Relaxed structures: InGaNAs

In InGaNAs, every Ga atom was replaced by V, Y or Sb. Each began in the structure of InGaNAs, and the atoms and the lattice relaxed within its symmetry.

InVNAs (P3m1), unstable to distortion according to a learned potential, relaxed in r2SCAN (our DFT code) (doubtful):
{"group": "P3m1", "cell": {"a": 3.039, "c": 8.668}, "sites": [["As", "1c", "2/3", "1/3", 0.2611], ["In", "1a", 0, 0, 0.6118], ["N", "1a", 0, 0, 0.8993], ["V", "1c", "2/3", "1/3", 0.9778]]}

InVNAs (P3m1), unstable to distortion according to a learned potential, relaxed in PBEsol (our DFT code) (doubtful):
{"group": "P3m1", "cell": {"a": 3.009, "c": 8.51}, "sites": [["As", "1c", "2/3", "1/3", 0.2678], ["In", "1a", 0, 0, 0.606], ["N", "1a", 0, 0, 0.8971], ["V", "1c", "2/3", "1/3", 0.979]]}

InVNAs (P3m1), unstable to distortion according to a learned potential, relaxed in LDA (VASP) (doubtful):
{"group": "P3m1", "cell": {"a": 2.984, "c": 8.444}, "sites": [["As", "1c", "2/3", "1/3", 0.2681], ["In", "1a", 0, 0, 0.6082], ["N", "1a", 0, 0, 0.895], ["V", "1c", "2/3", "1/3", 0.9787]]}

InYNAs (P3m1), relaxed in PBEsol (our DFT code):
{"group": "P3m1", "cell": {"a": 4.023, "c": 6.366}, "sites": [["As", "1c", "2/3", "1/3", 0.3831], ["In", "1a", 0, 0, 0.5476], ["N", "1a", 0, 0, 0.8893], ["Y", "1c", "2/3", "1/3", 0.9299]]}

InYNAs (P3m1), relaxed in LDA (VASP):
{"group": "P3m1", "cell": {"a": 3.994, "c": 6.308}, "sites": [["As", "1c", "2/3", "1/3", 0.3827], ["In", "1a", 0, 0, 0.5477], ["N", "1a", 0, 0, 0.8898], ["Y", "1c", "2/3", "1/3", 0.9298]]}
